Computed properties of MnFe2CoGe2 (P3m1)

This crystal was modelled from MnFe2NiGe2 (P3m1; itself made from MnCoGe by substitution) by replacing Ni by Co.

PBEsol: plane-wave DFT (VASP), gave the structure
MACE-MPA-0: machine-learned potential, relaxed for itself

Computing times, on virtual CPUs of a shared server
Method | k-points | One run
PBEsol (VASP) | 11×11×8 | 3.2 min on 4 CPUs
MACE-MPA-0 | n/a | under 1 s on 1 CPU
One run is the wall time to compute the 6-atom cell from scratch, at fixed geometry with those k-points, plus any analysis of its bands, orbitals and charges, which differs between methods.

The density of states is a broadened average over interpolated bands, and can be 20% or more from the value at the Fermi level itself. The formation energy's elemental references include antiferromagnetic fcc Mn. Bulk MnFe2CoGe2 was computed with parallel spins. At its relaxed geometry under PBEsol, the lower of two antiparallel starts ends within 15 meV per magnetic atom, so the true order is left open.

Formation energy (eV/atom): PBEsol gives −0.205, MACE-MPA-0 gives −0.159
Spin moment per atom (μB): PBEsol gives 0.67
Volume per atom (Å³): PBEsol gives 11.31, MACE-MPA-0 gives 12.03
Bulk modulus (GPa): MACE-MPA-0 gives 151
Density of states at E_F (states/eV per atom): PBEsol gives 0.63

It has no band gap in PBEsol, and the states at the Fermi level are mainly Fe d.

At 0 K, MACE-MPA-0 finds no imaginary vibration in a supercell of 48 atoms.

The crystal is trigonal (P3m1). Its primitive cell in fractional coordinates:
a, b, c = 3.983, 3.983, 4.938 Å; α, β, γ = 90°, 90°, 120°
Mn 0 0 0.9978
Fe 0 0 0.4981
Fe 0.3333 0.6667 0.8195
Co 0.6667 0.3333 0.1824
Ge 0.6667 0.3333 0.6937
Ge 0.3333 0.6667 0.3085